Ru2Te3 (R-3)

Ru2Te3 was modelled from Ti2Te3 (R-3) by replacing Ti by Ru.

Method
The geometry is from PBEsol (our DFT code, 420 eV cutoff) under symmetry constraints. Single-point runs followed with the hybrid HSE06 (our DFT code). Values from the machine-learned potential SevenNet-0 follow a separate relaxation.

Computing times, on virtual CPUs of a shared AMD EPYC server
Method | k-points | One run
PBEsol (our DFT code) | 6×6×6 | 55 s on 1 CPU
r2SCAN (VASP) | 6×6×6 | not given
MS-B86bl (VASP) | 6×6×6 | not given
HSE06 (our DFT code) | 6×6×6 | 65 s on 8 CPUs
SevenNet-0 | n/a | under 1 s on 1 CPU
PBEsol+DMFT (w2dynamics) | 6×6×6 | not given
One run is the wall time to compute the 10-atom cell from scratch, at fixed geometry with those k-points, plus any analysis of its bands, orbitals and charges, which differs between methods. DMFT's k-points and times are for primitive cells, which can have fewer atoms, and one run covers its bands and all the iterations of its loop.

HSE06 tends to make a metal's bands too wide and its moments too large, so a GGA is often nearer to measurement. The density of states is a broadened average over interpolated bands, and can be 20% or more from the value at the Fermi level itself.

Structure
The crystal is trigonal (R-3). Its primitive cell in JSON:
{"lattice_angstrom": [[-3.4077, 5.4406, 1.9674], [3.4077, 5.4406, 1.9674], [0.0, 5.4406, -3.9348]], "species": ["Ru", "Ru", "Ru", "Ru", "Te", "Te", "Te", "Te", "Te", "Te"], "fractional": [[0.0, 0.0, 0.0], [0.5, 0.5, 0.5], [0.8299, 0.8299, 0.8299], [0.1701, 0.1701, 0.1701], [0.4214, 0.7439, 0.0865], [0.5786, 0.2561, 0.9135], [0.7439, 0.0865, 0.4214], [0.2561, 0.9135, 0.5786], [0.0865, 0.4214, 0.7439], [0.9135, 0.5786, 0.2561]]}

Properties
Property | PBEsol | HSE06 | SevenNet-0
Formation energy (eV/atom) | −0.116 | n/a | −0.230
Volume per atom (Å³) | 21.89 | n/a | 22.96
Bulk modulus (GPa) | n/a | n/a | 52
Density of states at E_F (states/eV per atom) | 0.78 | 0.42 | n/a
Highest phonon at Γ (cm⁻¹) | 217 | n/a | 176

It has no band gap in PBEsol, and the states at the Fermi level are mainly Ru d and Te p. It has none in HSE06 either. Dynamical mean-field theory (PBEsol+DMFT in w2dynamics; U = 4.7 eV and J = 0.62 eV on Ru d; a static U of 2 eV on Te p) describes the paramagnet at 600 K. Such results depend on U and J, and some true Mott insulators stay metals. The paramagnet is a Fermi liquid. It has a mass enhancement of 1.1 and no large unscreened d moment.

Stability
At 0 K, PBEsol finds no imaginary vibration at the zone centre.